Relaxed structures: YSc4AlN6

One point defect at a time was put into YSc4AlN6: N vacancy (site 2 of 6); Y vacancy. The perfect cell has 48 atoms. Its lattice was held, and the atoms relaxed.

YSc4AlN6 (Pmm2), relaxed in r2SCAN:
{"group": "Pmm2", "cell": {"a": 3.178, "b": 4.552, "c": 9.556}, "sites": [["Al", "1a", 0, 0, 0.3402], ["N", "1b", 0, 0.5, 0.3465], ["N", "1b", 0, 0.5, 0.6649], ["N", "1b", 0, 0.5, 0.9898], ["N", "1c", 0.5, 0, 0.1787], ["N", "1c", 0.5, 0, 0.4894], ["N", "1c", 0.5, 0, 0.8306], ["Sc", "1a", 0, 0, 0.6614], ["Sc", "1a", 0, 0, 0.9961], ["Sc", "1d", 0.5, 0.5, 0.5004], ["Sc", "1d", 0.5, 0.5, 0.8291], ["Y", "1d", 0.5, 0.5, 0.1727]]}

YSc4AlN6 (Pmm2), relaxed in PBEsol:
{"group": "Pmm2", "cell": {"a": 3.161, "b": 4.522, "c": 9.497}, "sites": [["Al", "1a", 0, 0, 0.3403], ["N", "1b", 0, 0.5, 0.3464], ["N", "1b", 0, 0.5, 0.6647], ["N", "1b", 0, 0.5, 0.9897], ["N", "1c", 0.5, 0, 0.177], ["N", "1c", 0.5, 0, 0.4901], ["N", "1c", 0.5, 0, 0.8304], ["Sc", "1a", 0, 0, 0.6618], ["Sc", "1a", 0, 0, 0.9961], ["Sc", "1d", 0.5, 0.5, 0.5014], ["Sc", "1d", 0.5, 0.5, 0.8294], ["Y", "1d", 0.5, 0.5, 0.1728]]}

YSc4AlN6 (Pmm2), relaxed in r2SCAN+D3(BJ):
{"group": "Pmm2", "cell": {"a": 3.166, "b": 4.533, "c": 9.521}, "sites": [["Al", "1b", 0, 0.5, 0.3402], ["N", "1a", 0, 0, 0.3465], ["N", "1a", 0, 0, 0.6649], ["N", "1a", 0, 0, 0.9898], ["N", "1d", 0.5, 0.5, 0.1788], ["N", "1d", 0.5, 0.5, 0.4893], ["N", "1d", 0.5, 0.5, 0.8306], ["Sc", "1b", 0, 0.5, 0.6613], ["Sc", "1b", 0, 0.5, 0.9963], ["Sc", "1c", 0.5, 0, 0.5005], ["Sc", "1c", 0.5, 0, 0.829], ["Y", "1c", 0.5, 0, 0.1727]]}

A neutral N vacancy (site 2 of 6) in YSc4AlN6 (Pmm2), 48-atom cell, relaxed in r2SCAN:
{"group": "Fmm2", "cell": {"a": 9.103, "b": 12.711, "c": 19.112}, "sites": [["Al", "8b", 0.25, 0.25, 0.0799], ["Al", "8d", 0.2322, 0, 0.5805], ["N", "4a", 0, 0, 0.2546], ["N", "4a", 0, 0, 0.4179], ["N", "4a", 0, 0, 0.5773], ["N", "4a", 0, 0, 0.7553], ["N", "4a", 0, 0, 0.9195], ["N", "8c", 0, 0.2481, 0.254], ["N", "8c", 0, 0.2484, 0.0769], ["N", "8c", 0, 0.2486, 0.9183], ["N", "16e", 0.2495, 0.1251, 0.5056], ["N", "16e", 0.2497, 0.124, 0.6589], ["N", "16e", 0.2497, 0.1252, 0.8345], ["Sc", "8b", 0.25, 0.25, 0.2527], ["Sc", "8b", 0.25, 0.25, 0.4185], ["Sc", "8c", 0, 0.1243, 0.3355], ["Sc", "8c", 0, 0.1248, 0.8355], ["Sc", "8c", 0, 0.126, 0.4991], ["Sc", "8c", 0, 0.1279, 0.9985], ["Sc", "8d", 0.2495, 0, 0.9199], ["Sc", "8d", 0.2496, 0, 0.7524], ["Y", "8c", 0, 0.1244, 0.1643], ["Y", "8c", 0, 0.1265, 0.6652]]}

A neutral N vacancy (site 2 of 6) in YSc4AlN6 (Pmm2), 48-atom cell, relaxed in PBEsol:
{"group": "Fmm2", "cell": {"a": 9.043, "b": 12.645, "c": 18.995}, "sites": [["Al", "8b", 0.25, 0.25, 0.08], ["Al", "8d", 0.2325, 0, 0.5806], ["N", "4a", 0, 0, 0.2547], ["N", "4a", 0, 0, 0.4178], ["N", "4a", 0, 0, 0.5773], ["N", "4a", 0, 0, 0.7554], ["N", "4a", 0, 0, 0.9194], ["N", "8c", 0, 0.2479, 0.2538], ["N", "8c", 0, 0.2485, 0.9184], ["N", "8c", 0, 0.2486, 0.0769], ["N", "16e", 0.2497, 0.1253, 0.8346], ["N", "16e", 0.2498, 0.125, 0.5052], ["N", "16e", 0.2499, 0.1237, 0.6595], ["Sc", "8b", 0.25, 0.25, 0.2527], ["Sc", "8b", 0.25, 0.25, 0.4184], ["Sc", "8c", 0, 0.1243, 0.3356], ["Sc", "8c", 0, 0.1248, 0.8355], ["Sc", "8c", 0, 0.1259, 0.4988], ["Sc", "8c", 0, 0.128, 0.9981], ["Sc", "8d", 0.2495, 0, 0.9198], ["Sc", "8d", 0.2495, 0, 0.7523], ["Y", "8c", 0, 0.1245, 0.1645], ["Y", "8c", 0, 0.1264, 0.6652]]}

A neutral N vacancy (site 2 of 6) in YSc4AlN6 (Pmm2), 48-atom cell, relaxed in r2SCAN+D3(BJ):
{"group": "Fmm2", "cell": {"a": 9.067, "b": 12.663, "c": 19.042}, "sites": [["Al", "8b", 0.25, 0.25, 0.0799], ["Al", "8d", 0.2324, 0, 0.5805], ["N", "4a", 0, 0, 0.2546], ["N", "4a", 0, 0, 0.4179], ["N", "4a", 0, 0, 0.5773], ["N", "4a", 0, 0, 0.7553], ["N", "4a", 0, 0, 0.9195], ["N", "8c", 0, 0.248, 0.254], ["N", "8c", 0, 0.2485, 0.0769], ["N", "8c", 0, 0.2486, 0.9183], ["N", "16e", 0.2496, 0.125, 0.5057], ["N", "16e", 0.2497, 0.1252, 0.8346], ["N", "16e", 0.2498, 0.124, 0.6588], ["Sc", "8b", 0.25, 0.25, 0.2526], ["Sc", "8b", 0.25, 0.25, 0.4185], ["Sc", "8c", 0, 0.1243, 0.3355], ["Sc", "8c", 0, 0.1248, 0.8355], ["Sc", "8c", 0, 0.126, 0.4991], ["Sc", "8c", 0, 0.1276, 0.9986], ["Sc", "8d", 0.2495, 0, 0.9199], ["Sc", "8d", 0.2496, 0, 0.7523], ["Y", "8c", 0, 0.1242, 0.1641], ["Y", "8c", 0, 0.1265, 0.6652]]}

A neutral Y vacancy in YSc4AlN6 (Pmm2), 48-atom cell, spin-polarized, relaxed in r2SCAN:
{"group": "Fmm2", "cell": {"a": 9.103, "b": 12.711, "c": 19.112}, "sites": [["Al", "16e", 0.2394, 0.1201, 0.2063], ["N", "8b", 0.25, 0.25, 0.1291], ["N", "8b", 0.25, 0.25, 0.2867], ["N", "8b", 0.25, 0.25, 0.4602], ["N", "8c", 0, 0.1241, 0.5436], ["N", "8c", 0, 0.1243, 0.8795], ["N", "8c", 0, 0.1244, 0.0421], ["N", "8c", 0, 0.1249, 0.7025], ["N", "8c", 0, 0.1283, 0.199], ["N", "8c", 0, 0.1298, 0.3849], ["N", "8d", 0.2476, 0, 0.1305], ["N", "8d", 0.2486, 0, 0.7822], ["N", "8d", 0.2488, 0, 0.4585], ["Sc", "4a", 0, 0, 0.1296], ["Sc", "4a", 0, 0, 0.4577], ["Sc", "4a", 0, 0, 0.6255], ["Sc", "4a", 0, 0, 0.9599], ["Sc", "8c", 0, 0.2477, 0.6251], ["Sc", "8c", 0, 0.2485, 0.9603], ["Sc", "16e", 0.2437, 0.1235, 0.3753], ["Sc", "16e", 0.2493, 0.1254, 0.0443], ["Y", "4a", 0, 0, 0.7886], ["Y", "8c", 0, 0.2415, 0.2891]]}

A neutral Y vacancy in YSc4AlN6 (Pmm2), 48-atom cell, spin-polarized, relaxed in PBEsol (doubtful):
{"group": "Fmm2", "cell": {"a": 9.043, "b": 12.645, "c": 18.995}, "sites": [["Al", "16e", 0.2387, 0.1202, 0.2065], ["N", "8b", 0.25, 0.25, 0.1287], ["N", "8b", 0.25, 0.25, 0.2875], ["N", "8b", 0.25, 0.25, 0.4605], ["N", "8c", 0, 0.1239, 0.5435], ["N", "8c", 0, 0.1242, 0.0422], ["N", "8c", 0, 0.1243, 0.8795], ["N", "8c", 0, 0.1249, 0.7026], ["N", "8c", 0, 0.1286, 0.1988], ["N", "8c", 0, 0.13, 0.3849], ["N", "8d", 0.2476, 0, 0.1301], ["N", "8d", 0.2488, 0, 0.4587], ["N", "8d", 0.2498, 0, 0.7833], ["Sc", "4a", 0, 0, 0.1289], ["Sc", "4a", 0, 0, 0.458], ["Sc", "4a", 0, 0, 0.6252], ["Sc", "4a", 0, 0, 0.9598], ["Sc", "8c", 0, 0.2478, 0.6248], ["Sc", "8c", 0, 0.2485, 0.9602], ["Sc", "16e", 0.2436, 0.1233, 0.375], ["Sc", "16e", 0.2494, 0.1254, 0.0441], ["Y", "4a", 0, 0, 0.7888], ["Y", "8c", 0, 0.2414, 0.2891]]}

A neutral Y vacancy in YSc4AlN6 (Pmm2), 48-atom cell, spin-polarized, relaxed in r2SCAN+D3(BJ):
{"group": "Fmm2", "cell": {"a": 9.067, "b": 12.663, "c": 19.042}, "sites": [["Al", "16e", 0.2399, 0.1205, 0.2063], ["N", "8b", 0.25, 0.25, 0.1292], ["N", "8b", 0.25, 0.25, 0.2863], ["N", "8b", 0.25, 0.25, 0.4602], ["N", "8c", 0, 0.1241, 0.5436], ["N", "8c", 0, 0.1244, 0.8795], ["N", "8c", 0, 0.1244, 0.0422], ["N", "8c", 0, 0.125, 0.7026], ["N", "8c", 0, 0.128, 0.1992], ["N", "8c", 0, 0.1296, 0.3847], ["N", "8d", 0.2478, 0, 0.1305], ["N", "8d", 0.2489, 0, 0.7824], ["N", "8d", 0.2489, 0, 0.4586], ["Sc", "4a", 0, 0, 0.1296], ["Sc", "4a", 0, 0, 0.4577], ["Sc", "4a", 0, 0, 0.6255], ["Sc", "4a", 0, 0, 0.9599], ["Sc", "8c", 0, 0.2479, 0.6251], ["Sc", "8c", 0, 0.2486, 0.9603], ["Sc", "16e", 0.2437, 0.1234, 0.3752], ["Sc", "16e", 0.2493, 0.1254, 0.0443], ["Y", "4a", 0, 0, 0.7886], ["Y", "8c", 0, 0.2414, 0.2891]]}
